Relaxed structures: CdHgZnS3

One point defect at a time was put into CdHgZnS3: Zn vacancy (site 1 of 2); Cd vacancy (site 2 of 2); Hg vacancy (site 2 of 2). The perfect cell has 36 atoms. Its lattice was held, and the atoms relaxed.

CdHgZnS3 (P3m1), relaxed in PBE (Quantum ESPRESSO):
{"group": "P3m1", "cell": {"a": 4.082, "c": 20.184}, "sites": [["Cd", "1a", 0, 0, 0.0087], ["Cd", "1b", "1/3", "2/3", 0.835], ["Hg", "1c", "2/3", "1/3", 0.3348], ["Hg", "1c", "2/3", "1/3", 0.6617], ["S", "1a", 0, 0, 0.1355], ["S", "1a", 0, 0, 0.6123], ["S", "1b", "1/3", "2/3", 0.2854], ["S", "1b", "1/3", "2/3", 0.9614], ["S", "1c", "2/3", "1/3", 0.462], ["S", "1c", "2/3", "1/3", 0.7884], ["Zn", "1a", 0, 0, 0.4956], ["Zn", "1b", "1/3", "2/3", 0.1692]]}

A neutral Zn vacancy (site 1 of 2) in CdHgZnS3 (P3m1), 36-atom cell, spin-polarized, relaxed in PBE (Quantum ESPRESSO):
{"group": "P31m", "cell": {"a": 7.071, "c": 20.184}, "sites": [["Cd", "1a", 0, 0, 0.1606], ["Cd", "2b", "1/3", "2/3", 0.1648], ["Cd", "3c", 0, 0.3373, 0.9881], ["Hg", "3c", 0, 0.6685, 0.3379], ["Hg", "3c", 0, 0.6851, 0.6684], ["S", "1a", 0, 0, 0.0348], ["S", "1a", 0, 0, 0.7251], ["S", "2b", "1/3", "2/3", 0.0394], ["S", "2b", "1/3", "2/3", 0.7109], ["S", "3c", 0, 0.3347, 0.3882], ["S", "3c", 0, 0.3707, 0.8643], ["S", "3c", 0, 0.6675, 0.539], ["S", "3c", 0, 0.669, 0.2116], ["Zn", "2b", "1/3", "2/3", 0.8294], ["Zn", "3c", 0, 0.3333, 0.5059]]}

A neutral Cd vacancy (site 2 of 2) in CdHgZnS3 (P3m1), 36-atom cell, spin-polarized, relaxed in PBE (Quantum ESPRESSO):
{"group": "P31m", "cell": {"a": 7.071, "c": 20.184}, "sites": [["Cd", "2b", "1/3", "2/3", 0.9972], ["Cd", "3c", 0, 0.6675, 0.1593], ["Hg", "3c", 0, 0.3311, 0.6669], ["Hg", "3c", 0, 0.3338, 0.3352], ["S", "1a", 0, 0, 0.387], ["S", "1a", 0, 0, 0.8626], ["S", "2b", "1/3", "2/3", 0.3874], ["S", "2b", "1/3", "2/3", 0.8669], ["S", "3c", 0, 0.3333, 0.5389], ["S", "3c", 0, 0.3342, 0.21], ["S", "3c", 0, 0.6656, 0.7163], ["S", "3c", 0, 0.6862, 0.0353], ["Zn", "1a", 0, 0, 0.504], ["Zn", "2b", "1/3", "2/3", 0.5043], ["Zn", "3c", 0, 0.6697, 0.836]]}

A neutral Hg vacancy (site 2 of 2) in CdHgZnS3 (P3m1), 36-atom cell, spin-polarized, relaxed in PBE (Quantum ESPRESSO):
{"group": "P31m", "cell": {"a": 7.071, "c": 20.184}, "sites": [["Cd", "3c", 0, 0.3242, 0.1692], ["Cd", "3c", 0, 0.6674, 0.9932], ["Hg", "1a", 0, 0, 0.6624], ["Hg", "2b", "1/3", "2/3", 0.3473], ["Hg", "2b", "1/3", "2/3", 0.6616], ["S", "1a", 0, 0, 0.2176], ["S", "1a", 0, 0, 0.5367], ["S", "2b", "1/3", "2/3", 0.2139], ["S", "2b", "1/3", "2/3", 0.5353], ["S", "3c", 0, 0.3339, 0.7136], ["S", "3c", 0, 0.334, 0.0401], ["S", "3c", 0, 0.6668, 0.8647], ["S", "3c", 0, 0.6905, 0.3831], ["Zn", "3c", 0, 0.3336, 0.8309], ["Zn", "3c", 0, 0.6676, 0.4982]]}
